Computed properties of Li4Ag2ZnGa (R3m)

This crystal was modelled from Li4Ag2ZnGe (R3m; itself made from Li2AgAl by substitution) by replacing Ge by Ga.

Method
Structure relaxed by PBEsol in the program VASP. Relaxed separately: the machine-learned potential MACE-MPA-0.

Computing times, on virtual CPUs of a shared server
Method | k-points | One run
PBEsol (VASP) | 10×10×10 | 3.6 min on 1 CPU
revTPSS (VASP) | 10×10×10 | 7.7 min on 2 CPUs
MACE-MPA-0 | n/a | under 1 s on 1 CPU
One run is the wall time to compute the 8-atom cell from scratch, at fixed geometry with those k-points, plus any analysis of its bands, orbitals and charges, which differs between methods.

The density of states is a broadened average over interpolated bands, and can be 20% or more from the value at the Fermi level itself.

Structure
{"space_group": "R3m (No. 160, hexagonal axes)", "abc_angstrom": [4.373, 4.373, 21.442], "angles": [90, 90, 120], "sites": [["Li", "3a", 0, 0, 0.1249], ["Li", "3a", 0, 0, 0.7508], ["Li", "3a", 0, 0, 0.6253], ["Li", "3a", 0, 0, 0.2491], ["Zn", "3a", 0, 0, 0.9992], ["Ga", "3a", 0, 0, 0.5009], ["Ag", "3a", 0, 0, 0.3757], ["Ag", "3a", 0, 0, 0.874]]}

Properties
Method | Formation energy (eV/atom) | Volume per atom (Å³) | Bulk modulus (GPa) | Density of states at E_F (states/eV per atom)
PBEsol | −0.258 | 14.80 | n/a | 0.31
MACE-MPA-0 | −0.269 | 15.71 | 43 | n/a

It has no band gap in PBEsol.

Stability
At 0 K, MACE-MPA-0 finds no imaginary vibration in a supercell of 32 atoms.